Relaxed structures: Sr2Sn2O5Te

In Sr2Sn2O5Te at 2 GPa, every Sr atom was replaced by Ca, Ba or Pb. Each began in the structure of Sr2Sn2O5Te, and the atoms and the lattice relaxed at 2 GPa within its symmetry.

Sr2Sn2O5Te (I422), at 2 GPa, relaxed in r2SCAN (VASP):
{"group": "I422", "cell": {"a": 5.857, "c": 9.532}, "sites": [["O", "2b", 0, 0, 0.5], ["O", "8j", 0.1927, 0.3073, 0.25], ["Sn", "4e", 0, 0, 0.2784], ["Sr", "4c", 0, 0.5, 0], ["Te", "2a", 0, 0, 0]]}

Sr2Sn2O5Te (I422), at 2 GPa, relaxed in PBEsol (VASP):
{"group": "I422", "cell": {"a": 5.843, "c": 9.5}, "sites": [["O", "2b", 0, 0, 0.5], ["O", "8j", 0.1888, 0.3112, 0.25], ["Sn", "4e", 0, 0, 0.279], ["Sr", "4c", 0, 0.5, 0], ["Te", "2a", 0, 0, 0]]}

Ca2Sn2O5Te (I422), at 2 GPa, relaxed in r2SCAN (VASP):
{"group": "I422", "cell": {"a": 5.68, "c": 9.546}, "sites": [["Ca", "4c", 0, 0.5, 0], ["O", "2b", 0, 0, 0.5], ["O", "8j", 0.1789, 0.3211, 0.25], ["Sn", "4e", 0, 0, 0.2787], ["Te", "2a", 0, 0, 0]]}

Ca2Sn2O5Te (I422), at 2 GPa, relaxed in PBEsol (VASP):
{"group": "I422", "cell": {"a": 5.668, "c": 9.515}, "sites": [["Ca", "4c", 0, 0.5, 0], ["O", "2b", 0, 0, 0.5], ["O", "8j", 0.1754, 0.3246, 0.25], ["Sn", "4e", 0, 0, 0.2792], ["Te", "2a", 0, 0, 0]]}

Ba2Sn2O5Te (I422), at 2 GPa, relaxed in r2SCAN (VASP):
{"group": "I422", "cell": {"a": 6.075, "c": 9.482}, "sites": [["Ba", "4c", 0, 0.5, 0], ["O", "2b", 0, 0, 0.5], ["O", "8j", 0.226, 0.274, 0.25], ["Sn", "4e", 0, 0, 0.2793], ["Te", "2a", 0, 0, 0]]}

Ba2Sn2O5Te (I422), at 2 GPa, relaxed in PBEsol (VASP):
{"group": "I422", "cell": {"a": 6.051, "c": 9.448}, "sites": [["Ba", "4c", 0, 0.5, 0], ["O", "2b", 0, 0, 0.5], ["O", "8j", 0.2163, 0.2837, 0.25], ["Sn", "4e", 0, 0, 0.28], ["Te", "2a", 0, 0, 0]]}

Pb2Sn2O5Te (I422), at 2 GPa, relaxed in r2SCAN (VASP):
{"group": "I422", "cell": {"a": 5.807, "c": 9.635}, "sites": [["O", "2b", 0, 0, 0.5], ["O", "8j", 0.195, 0.305, 0.25], ["Pb", "4c", 0, 0.5, 0], ["Sn", "4e", 0, 0, 0.2801], ["Te", "2a", 0, 0, 0]]}

Pb2Sn2O5Te (I422), at 2 GPa, relaxed in PBEsol (VASP):
{"group": "I422", "cell": {"a": 5.789, "c": 9.604}, "sites": [["O", "2b", 0, 0, 0.5], ["O", "8j", 0.1903, 0.3097, 0.25], ["Pb", "4c", 0, 0.5, 0], ["Sn", "4e", 0, 0, 0.2807], ["Te", "2a", 0, 0, 0]]}
